Relaxed structures: HgZnTe2

Biaxial strain was applied to HgZnTe2 in the (11-20) plane. Positive strain is tensile. Indices refer to the conventional cell of the ordered crystal (R3m). On the cubic axes of the simpler crystal in which Zn and Hg aren't told apart, (11-20) is of the type {110}. The atoms and the rest of the lattice relaxed, so that the only stress is the imposed one.

HgZnTe2 (R3m), -1% biaxial strain in the (11-20) plane, relaxed in PBEsol (VASP):
{"group": "Cm", "cell": {"a": 7.627, "b": 4.489, "c": 14.656, "beta": 99.99}, "sites": [["Hg", "2a", 0.1295, 0, 0.3807], ["Hg", "2a", 0.3733, 0, 0.1152], ["Te", "2a", 0.0613, 0, 0.1885], ["Te", "2a", 0.0616, 0.5, 0.6871], ["Te", "2a", 0.3053, 0, 0.9221], ["Te", "2a", 0.3172, 0.5, 0.4532], ["Zn", "2a", 0.1227, 0.5, 0.869], ["Zn", "2a", 0.3791, 0.5, 0.6341]]}

HgZnTe2 (R3m), +1% biaxial strain in the (11-20) plane, relaxed in PBEsol (VASP):
{"group": "Cm", "cell": {"a": 7.781, "b": 4.41, "c": 14.952, "beta": 99.99}, "sites": [["Hg", "2a", 0.1302, 0.5, 0.8854], ["Hg", "2a", 0.3756, 0.5, 0.6204], ["Te", "2a", 0.1814, 0, 0.5463], ["Te", "2a", 0.1905, 0.5, 0.0766], ["Te", "2a", 0.4357, 0.5, 0.8106], ["Te", "2a", 0.4365, 0, 0.3119], ["Zn", "2a", 0.1232, 0, 0.3671], ["Zn", "2a", 0.377, 0, 0.1317]]}

HgZnTe2 (R3m), +2% biaxial strain in the (11-20) plane, relaxed in PBEsol (VASP):
{"group": "Cm", "cell": {"a": 7.858, "b": 4.376, "c": 15.101, "beta": 99.99}, "sites": [["Hg", "2a", 0.1318, 0.5, 0.8856], ["Hg", "2a", 0.3777, 0.5, 0.6208], ["Te", "2a", 0.1806, 0, 0.5461], ["Te", "2a", 0.1893, 0.5, 0.076], ["Te", "2a", 0.4346, 0.5, 0.8103], ["Te", "2a", 0.4353, 0, 0.3115], ["Zn", "2a", 0.1235, 0, 0.3677], ["Zn", "2a", 0.3773, 0, 0.132]]}

HgZnTe2 (R3m), +2% biaxial strain in the (11-20) plane, other dimensions held, relaxed in PBEsol (VASP):
{"group": "Cm", "cell": {"a": 7.858, "b": 4.448, "c": 15.101, "beta": 99.99}, "sites": [["Hg", "2a", 0.13, 0.5, 0.8848], ["Hg", "2a", 0.3754, 0.5, 0.6203], ["Te", "2a", 0.1813, 0, 0.5468], ["Te", "2a", 0.1908, 0.5, 0.0761], ["Te", "2a", 0.4357, 0.5, 0.8106], ["Te", "2a", 0.4365, 0, 0.3119], ["Zn", "2a", 0.1231, 0, 0.3677], ["Zn", "2a", 0.3773, 0, 0.1318]]}
